Relaxed structures: MgZr6Al

In MgZr6Al, one Mg atom in 4 was replaced by Mn or In. All runs used one cell of 32 atoms, in which the atoms and the lattice relaxed.

MgZr6Al (P4/mmm), relaxed in BEEF-vdW (VASP):
{"group": "P4/mmm", "cell": {"a": 4.44, "c": 8.84}, "sites": [["Al", "1b", 0, 0, 0.5], ["Mg", "1a", 0, 0, 0], ["Zr", "1c", 0.5, 0.5, 0], ["Zr", "1d", 0.5, 0.5, 0.5], ["Zr", "4i", 0, 0.5, 0.2572]]}

MgZr6Al (P4/mmm), relaxed in r2SCAN+rVV10 (our DFT code):
{"group": "P4/mmm", "cell": {"a": 4.421, "c": 8.804}, "sites": [["Al", "1b", 0, 0, 0.5], ["Mg", "1a", 0, 0, 0], ["Zr", "1c", 0.5, 0.5, 0], ["Zr", "1d", 0.5, 0.5, 0.5], ["Zr", "4i", 0, 0.5, 0.2573]]}

Mn substituting for Mg in MgZr6Al (P4/mmm), 1 in 4, spin-polarized, relaxed in r2SCAN (our DFT code):
{"group": "I4/mmm", "cell": {"a": 8.848, "c": 17.642}, "sites": [["Al", "4d", 0, 0.5, 0.25], ["Al", "4e", 0, 0, 0.2505], ["Mg", "2b", 0, 0, 0.5], ["Mg", "4c", 0, 0.5, 0], ["Mn", "2a", 0, 0, 0], ["Zr", "8f", 0.25, 0.25, 0.25], ["Zr", "8h", 0.2463, 0.2463, 0], ["Zr", "16n", 0, 0.248, 0.1278], ["Zr", "16n", 0, 0.2502, 0.3715]]}

Mn substituting for Mg in MgZr6Al (P4/mmm), 1 in 4, spin-polarized, relaxed in PBEsol (our DFT code):
{"group": "I4/mmm", "cell": {"a": 8.731, "c": 17.426}, "sites": [["Al", "4d", 0, 0.5, 0.25], ["Al", "4e", 0, 0, 0.2511], ["Mg", "2b", 0, 0, 0.5], ["Mg", "4c", 0, 0.5, 0], ["Mn", "2a", 0, 0, 0], ["Zr", "8f", 0.25, 0.25, 0.25], ["Zr", "8h", 0.2448, 0.2448, 0], ["Zr", "16n", 0, 0.247, 0.1273], ["Zr", "16n", 0, 0.2506, 0.372]]}

Mn substituting for Mg in MgZr6Al (P4/mmm), 1 in 4, spin-polarized, relaxed in BEEF-vdW (VASP):
{"group": "I4/mmm", "cell": {"a": 8.855, "c": 17.664}, "sites": [["Al", "4d", 0, 0.5, 0.25], ["Al", "4e", 0, 0, 0.2507], ["Mg", "2b", 0, 0, 0.5], ["Mg", "4c", 0, 0.5, 0], ["Mn", "2a", 0, 0, 0], ["Zr", "8f", 0.25, 0.25, 0.25], ["Zr", "8h", 0.2459, 0.2459, 0], ["Zr", "16n", 0, 0.2477, 0.1276], ["Zr", "16n", 0, 0.2505, 0.3718]]}

Mn substituting for Mg in MgZr6Al (P4/mmm), 1 in 4, spin-polarized, relaxed in r2SCAN+rVV10 (our DFT code):
{"group": "I4/mmm", "cell": {"a": 8.821, "c": 17.597}, "sites": [["Al", "4d", 0, 0.5, 0.25], ["Al", "4e", 0, 0, 0.2506], ["Mg", "2b", 0, 0, 0.5], ["Mg", "4c", 0, 0.5, 0], ["Mn", "2a", 0, 0, 0], ["Zr", "8f", 0.25, 0.25, 0.25], ["Zr", "8h", 0.2462, 0.2462, 0], ["Zr", "16n", 0, 0.2479, 0.1277], ["Zr", "16n", 0, 0.2502, 0.3716]]}

Mn substituting for Mg in MgZr6Al (P4/mmm), 1 in 4, spin-polarized, relaxed in HSE06 (our DFT code):
{"group": "I4/mmm", "cell": {"a": 8.842, "c": 17.624}, "sites": [["Al", "4d", 0, 0.5, 0.25], ["Al", "4e", 0, 0, 0.2503], ["Mg", "2b", 0, 0, 0.5], ["Mg", "4c", 0, 0.5, 0], ["Mn", "2a", 0, 0, 0], ["Zr", "8f", 0.25, 0.25, 0.25], ["Zr", "8h", 0.2472, 0.2472, 0], ["Zr", "16n", 0, 0.2487, 0.1281], ["Zr", "16n", 0, 0.2499, 0.3713]]}

In substituting for Mg in MgZr6Al (P4/mmm), 1 in 4, relaxed in r2SCAN (our DFT code):
{"group": "I4/mmm", "cell": {"a": 8.86, "c": 17.667}, "sites": [["Al", "4d", 0, 0.5, 0.25], ["Al", "4e", 0, 0, 0.2508], ["In", "2a", 0, 0, 0], ["Mg", "2b", 0, 0, 0.5], ["Mg", "4c", 0, 0.5, 0], ["Zr", "8f", 0.25, 0.25, 0.25], ["Zr", "8h", 0.2499, 0.2499, 0], ["Zr", "16n", 0, 0.2491, 0.1288], ["Zr", "16n", 0, 0.2504, 0.3716]]}

In substituting for Mg in MgZr6Al (P4/mmm), 1 in 4, relaxed in PBEsol (our DFT code):
{"group": "I4/mmm", "cell": {"a": 8.756, "c": 17.454}, "sites": [["Al", "4d", 0, 0.5, 0.25], ["Al", "4e", 0, 0, 0.2507], ["In", "2a", 0, 0, 0], ["Mg", "2b", 0, 0, 0.5], ["Mg", "4c", 0, 0.5, 0], ["Zr", "8f", 0.25, 0.25, 0.25], ["Zr", "8h", 0.2498, 0.2498, 0], ["Zr", "16n", 0, 0.249, 0.1285], ["Zr", "16n", 0, 0.2503, 0.3717]]}

In substituting for Mg in MgZr6Al (P4/mmm), 1 in 4, relaxed in BEEF-vdW (VASP):
{"group": "I4/mmm", "cell": {"a": 8.875, "c": 17.695}, "sites": [["Al", "4d", 0, 0.5, 0.25], ["Al", "4e", 0, 0, 0.2506], ["In", "2a", 0, 0, 0], ["Mg", "2b", 0, 0, 0.5], ["Mg", "4c", 0, 0.5, 0], ["Zr", "8f", 0.25, 0.25, 0.25], ["Zr", "8h", 0.2498, 0.2498, 0.5], ["Zr", "16n", 0, 0.2494, 0.1288], ["Zr", "16n", 0, 0.2503, 0.3716]]}

In substituting for Mg in MgZr6Al (P4/mmm), 1 in 4, relaxed in r2SCAN+rVV10 (our DFT code):
{"group": "I4/mmm", "cell": {"a": 8.834, "c": 17.615}, "sites": [["Al", "4d", 0, 0.5, 0.25], ["Al", "4e", 0, 0, 0.2508], ["In", "2a", 0, 0, 0], ["Mg", "2b", 0, 0, 0.5], ["Mg", "4c", 0, 0.5, 0], ["Zr", "8f", 0.25, 0.25, 0.25], ["Zr", "8h", 0.2499, 0.2499, 0], ["Zr", "16n", 0, 0.2491, 0.1287], ["Zr", "16n", 0, 0.2504, 0.3716]]}

In substituting for Mg in MgZr6Al (P4/mmm), 1 in 4, relaxed in HSE06 (our DFT code):
{"group": "I4/mmm", "cell": {"a": 8.846, "c": 17.64}, "sites": [["Al", "4d", 0, 0.5, 0.25], ["Al", "4e", 0, 0, 0.2509], ["In", "2a", 0, 0, 0], ["Mg", "2b", 0, 0, 0.5], ["Mg", "4c", 0, 0.5, 0], ["Zr", "8f", 0.25, 0.25, 0.25], ["Zr", "8h", 0.25, 0.25, 0], ["Zr", "16n", 0, 0.249, 0.1289], ["Zr", "16n", 0, 0.2504, 0.3717]]}
